Computed properties of YCuBi2 (P4/nmm)

The starting structure is a calculated one from the Open Quantum Materials Database.

Structure relaxed by r2SCAN in our DFT code. Relaxed separately: PBEsol (our DFT code) and the machine-learned potential PET-MAD-S 1.6.

Computing times, on virtual CPUs of a shared AMD EPYC server
Method | k-points | One run
r2SCAN (our DFT code) | 9×9×4 | 70 s on 1 CPU
r2SCAN (VASP) | 9×9×4 | not given
PBEsol (our DFT code) | 9×9×4 | 42 s on 1 CPU
mBEEF (VASP) | 9×9×4 | not given
r2SCAN+SOC (our DFT code) | 9×9×4 | 77 s on 2 CPUs
HSE06 (our DFT code) | 9×9×4 | 81 s on 12 CPUs
PET-MAD-S 1.6 | n/a | under 1 s on 1 CPU
One run is the wall time to compute the 8-atom cell from scratch, at fixed geometry with those k-points, plus any analysis of its bands, orbitals and charges, which differs between methods.

The density of states is a broadened average over interpolated bands, and can be 20% or more from the value at the Fermi level itself.

The crystal is tetragonal (P4/nmm). Its primitive cell in POSCAR format:
YCuBi2
1.0
4.5085 0 0
0 4.5085 0
0 0 9.7109
Cu Y Bi
2 2 4
Direct
0 0 0
0.5 0.5 0
0.5 0 0.238
0 0.5 0.762
0 0 0.5
0.5 0.5 0.5
0.5 0 0.8386
0 0.5 0.1614

Property | Method and value
Formation energy (eV/atom) | r2SCAN gives −0.476, PBEsol gives −0.464, PET-MAD-S 1.6 gives −0.489
Volume per atom (Å³) | r2SCAN gives 24.67, PBEsol gives 23.77, PET-MAD-S 1.6 gives 24.67
Bulk modulus (GPa) | PBEsol gives 71
Density of states at E_F (states/eV per atom) | r2SCAN gives 0.32, PBEsol gives 0.33
Highest phonon at Γ (cm⁻¹) | PBEsol gives 152, PET-MAD-S 1.6 gives 143

It has no band gap in r2SCAN, and the states at the Fermi level are mainly Bi p and Y d. It has none in HSE06 either. With 12×12×6 k-points in place of 9×9×4, r2SCAN gives a density of states at E_F of 0.28 states/eV per atom.

At 0 K, PBEsol finds no imaginary vibration at the zone centre, though PET-MAD-S 1.6 finds a vibration that is very soft or unstable.